Relaxed structures: YYbAl2O6

In YYbAl2O6, every Y atom was replaced by La, Gd or Lu. Each began in the structure of YYbAl2O6, and the atoms and the lattice relaxed within its symmetry.

LaYbAl2O6 (P-3m1), held on the lattice of YYbAl2O6, relaxed in PBEsol (VASP):
{"group": "P-3m1", "cell": {"a": 3.407, "c": 11.369}, "sites": [["Al", "2d", "1/3", "2/3", 0.2618], ["La", "1a", 0, 0, 0], ["O", "2c", 0, 0, 0.2622], ["O", "2d", "1/3", "2/3", 0.1049], ["O", "2d", "1/3", "2/3", 0.4172], ["Yb", "1b", 0, 0, 0.5]]}
